Relaxed structures: Fe5Co2Ni

In Fe5Co2Ni, every Ni atom was replaced by Pd or Pt. Each began in the structure of Fe5Co2Ni, and the atoms and the lattice relaxed within its symmetry.

Fe5Co2Ni (R3m), spin-polarized, relaxed in HSE06:
{"group": "R3m", "cell": {"a": 4.071, "c": 20.01}, "sites": [["Co", "3a", 0, 0, 0.0013], ["Co", "3a", 0, 0, 0.3745], ["Fe", "3a", 0, 0, 0.123], ["Fe", "3a", 0, 0, 0.2502], ["Fe", "3a", 0, 0, 0.4992], ["Fe", "3a", 0, 0, 0.6266], ["Fe", "3a", 0, 0, 0.75], ["Ni", "3a", 0, 0, 0.8752]]}

Fe5Co2Pd (R3m), spin-polarized, relaxed in PBEsol:
{"group": "R3m", "cell": {"a": 4.027, "c": 19.872}, "sites": [["Co", "3a", 0, 0, 0.0034], ["Co", "3a", 0, 0, 0.3756], ["Fe", "3a", 0, 0, 0.1238], ["Fe", "3a", 0, 0, 0.2565], ["Fe", "3a", 0, 0, 0.4947], ["Fe", "3a", 0, 0, 0.6254], ["Fe", "3a", 0, 0, 0.7461], ["Pd", "3a", 0, 0, 0.8744]]}

Fe5Co2Pd (R3m), spin-polarized, relaxed in HSE06:
{"group": "R3m", "cell": {"a": 4.124, "c": 20.64}, "sites": [["Co", "3a", 0, 0, 0.0037], ["Co", "3a", 0, 0, 0.3745], ["Fe", "3a", 0, 0, 0.1214], ["Fe", "3a", 0, 0, 0.254], ["Fe", "3a", 0, 0, 0.4949], ["Fe", "3a", 0, 0, 0.6288], ["Fe", "3a", 0, 0, 0.7477], ["Pd", "3a", 0, 0, 0.8751]]}

Fe5Co2Pt (R3m), spin-polarized, relaxed in HSE06:
{"group": "R3m", "cell": {"a": 4.134, "c": 20.563}, "sites": [["Co", "3a", 0, 0, 0.6255], ["Co", "3a", 0, 0, 0.9965], ["Fe", "3a", 0, 0, 0.2522], ["Fe", "3a", 0, 0, 0.3716], ["Fe", "3a", 0, 0, 0.5046], ["Fe", "3a", 0, 0, 0.7462], ["Fe", "3a", 0, 0, 0.8784], ["Pt", "3a", 0, 0, 0.125]]}

Fe5Co2Pt (R3m), held on the lattice of Fe5Co2Ni, spin-polarized, relaxed in r2SCAN:
{"group": "R3m", "cell": {"a": 4.013, "c": 19.71}, "sites": [["Co", "3a", 0, 0, 0.0038], ["Co", "3a", 0, 0, 0.375], ["Fe", "3a", 0, 0, 0.1231], ["Fe", "3a", 0, 0, 0.2552], ["Fe", "3a", 0, 0, 0.4955], ["Fe", "3a", 0, 0, 0.6261], ["Fe", "3a", 0, 0, 0.7466], ["Pt", "3a", 0, 0, 0.8747]]}

Fe5Co2Pt (R3m), held on the lattice of Fe5Co2Ni, spin-polarized, relaxed in PBEsol:
{"group": "R3m", "cell": {"a": 3.96, "c": 19.424}, "sites": [["Co", "3a", 0, 0, 0.0038], ["Co", "3a", 0, 0, 0.3759], ["Fe", "3a", 0, 0, 0.1245], ["Fe", "3a", 0, 0, 0.257], ["Fe", "3a", 0, 0, 0.4947], ["Fe", "3a", 0, 0, 0.6244], ["Fe", "3a", 0, 0, 0.7454], ["Pt", "3a", 0, 0, 0.8743]]}

Fe5Co2Pt (R3m), held on the lattice of Fe5Co2Ni, spin-polarized, relaxed in HSE06:
{"group": "R3m", "cell": {"a": 4.071, "c": 20.012}, "sites": [["Co", "3a", 0, 0, 0.6255], ["Co", "3a", 0, 0, 0.9962], ["Fe", "3a", 0, 0, 0.2526], ["Fe", "3a", 0, 0, 0.3726], ["Fe", "3a", 0, 0, 0.5044], ["Fe", "3a", 0, 0, 0.746], ["Fe", "3a", 0, 0, 0.8778], ["Pt", "3a", 0, 0, 0.1249]]}
